Relaxed structures: Al2PSb

In Al2PSb, every P atom was replaced by N or As. Each began in the structure of Al2PSb, and the atoms and the lattice relaxed within its symmetry.

Al2AsSb (P-4m2), held on the lattice of Al2PSb, relaxed in PBEsol (Quantum ESPRESSO):
{"group": "P-4m2", "cell": {"a": 4.104, "c": 5.808}, "sites": [["Al", "2g", 0, 0.5, 0.7695], ["As", "1b", 0.5, 0.5, 0], ["Sb", "1d", 0, 0, 0.5]]}
